Relaxed structures: Mn4HgPb

Biaxial strain was applied to Mn4HgPb in the (10-10) plane. Positive strain is tensile. The atoms and the rest of the lattice relaxed, so that the only stress is the imposed one.

Mn4HgPb (P-6m2), spin-polarized, relaxed in PBEsol (VASP):
{"group": "P-6m2", "cell": {"a": 4.546, "c": 5.461}, "sites": [["Hg", "1b", 0, 0, 0.5], ["Mn", "1a", 0, 0, 0], ["Mn", "1f", "2/3", "1/3", 0.5], ["Mn", "2h", "1/3", "2/3", 0.2603], ["Pb", "1e", "2/3", "1/3", 0]]}

Mn4HgPb (P-6m2), -2.4% biaxial strain in the (10-10) plane, spin-polarized, relaxed in PBEsol (VASP):
{"group": "Amm2", "cell": {"a": 5.329, "b": 4.437, "c": 8.026}, "sites": [["Hg", "2b", 0.5, 0, 0.3357], ["Mn", "2a", 0, 0, 0.3246], ["Mn", "2b", 0.5, 0, 0.0086], ["Mn", "4c", 0.2587, 0, 0.6666], ["Pb", "2a", 0, 0, 0.9979]]}

Mn4HgPb (P-6m2), -1.2% biaxial strain in the (10-10) plane, spin-polarized, relaxed in PBEsol (VASP):
{"group": "Amm2", "cell": {"a": 5.394, "b": 4.492, "c": 7.946}, "sites": [["Hg", "2b", 0.5, 0, 0.3328], ["Mn", "2a", 0, 0, 0.331], ["Mn", "2b", 0.5, 0, 0.0023], ["Mn", "4c", 0.2594, 0, 0.6666], ["Pb", "2a", 0, 0, 0.0007]]}

Mn4HgPb (P-6m2), +1.2% biaxial strain in the (10-10) plane, spin-polarized, relaxed in PBEsol (VASP):
{"group": "Amm2", "cell": {"a": 5.525, "b": 4.601, "c": 7.806}, "sites": [["Hg", "2b", 0.5, 0, 0.6668], ["Mn", "2a", 0, 0, 0.6634], ["Mn", "2b", 0.5, 0, 0.003], ["Mn", "4c", 0.2612, 0, 0.3334], ["Pb", "2a", 0, 0, 0.9999]]}

Mn4HgPb (P-6m2), +2.4% biaxial strain in the (10-10) plane, spin-polarized, relaxed in PBEsol (VASP):
{"group": "Amm2", "cell": {"a": 5.591, "b": 4.655, "c": 7.743}, "sites": [["Hg", "2b", 0.5, 0, 0.6669], ["Mn", "2a", 0, 0, 0.6604], ["Mn", "2b", 0.5, 0, 0.0057], ["Mn", "4c", 0.262, 0, 0.3335], ["Pb", "2a", 0, 0, 0.0001]]}

Mn4HgPb (P-6m2), +2.4% biaxial strain in the (10-10) plane, other dimensions held, spin-polarized, relaxed in PBEsol (VASP):
{"group": "Amm2", "cell": {"a": 5.591, "b": 4.655, "c": 7.874}, "sites": [["Hg", "2b", 0.5, 0, 0.6668], ["Mn", "2a", 0, 0, 0.6631], ["Mn", "2b", 0.5, 0, 0.0034], ["Mn", "4c", 0.2621, 0, 0.3334], ["Pb", "2a", 0, 0, 0]]}
